Crystal record: NaAg2Cl3 (I4/mmm)

The starting structure is a calculated one, made by putting other elements into a structure from the Materials Project or the Crystallography Open Database and relaxing it with the learned potential PET-OMat.

Method
Structure relaxed by r2SCAN in our DFT code. Relaxed separately: the hybrid HSE06 (our DFT code), PBEsol (our DFT code) and the machine-learned potential PET-OMat-S.

Computing times, on virtual CPUs of a shared AMD EPYC server
Method | k-points | One run
r2SCAN (our DFT code) | 9×9×9 | 51 s on 1 CPU
r2SCAN (GPAW) | 9×9×9 | not given
PBEsol (our DFT code) | 9×9×9 | 31 s on 1 CPU
MS0 (VASP) | 9×9×9 | not given
r2SCAN+D3(BJ) (VASP) | 9×9×9 | not given
HSE06 (our DFT code) | 9×9×9 | 36 s on 12 CPUs
HSEsol (VASP) | 4×4×4 | not given
PET-OMat-S | n/a | under 1 s on 1 CPU
One run is the wall time to compute the 6-atom cell from scratch, at fixed geometry with those k-points, plus any analysis of its bands, orbitals and charges, which differs between methods. Semilocal runs correct the energies, forces and stresses of HSEsol (VASP) for a coarse k-mesh, and a single run's time leaves them out.

Structure
The crystal is tetragonal (I4/mmm). Its primitive cell in POSCAR format:
NaAg2Cl3
1.0
0 -3.9332 0
-3.9332 0 0
1.9666 -1.9666 -8.3446
Na Cl Ag
1 3 2
Direct
0 0 0
0.5 0.5 0
0.1677 0.8323 0.6646
0.8323 0.1677 0.3354
0.3336 0.6664 0.3328
0.6664 0.3336 0.6672

Na has 6 Cl at 2.78 to 2.80 Å; Ag has 6 Cl at 2.77 to 2.78 Å.

Properties
Property | r2SCAN | HSE06 | PBEsol | PET-OMat-S
Band gap (eV) | 1.95 | 2.89 | 1.21 | n/a
Formation energy (eV/atom) | −1.126 | −1.047 | −0.899 | −1.033
Volume per atom (Å³) | 21.52 | 22.15 | 20.64 | 22.30
Bulk modulus (GPa) | n/a | 36 | 45 | 35
Harmonic-mean electron mass (m_e) | 0.327 | 0.325 | 0.293 | n/a
Harmonic-mean hole mass (m_e) | 0.76 | 0.73 | 0.70 | n/a
Shear modulus (GPa) | n/a | 11 | 11 | 10
Debye temperature from elasticity (K) | n/a | 189 | 192 | 185
Highest TO phonon at Γ (cm⁻¹) | n/a | 170 | 198 | 171

In r2SCAN the gap is indirect; the valence edge is mainly Ag d and Cl p; the conduction edge is mainly Ag s and Cl s.

Stability
At 0 K, PBEsol finds no imaginary vibration at the zone centre.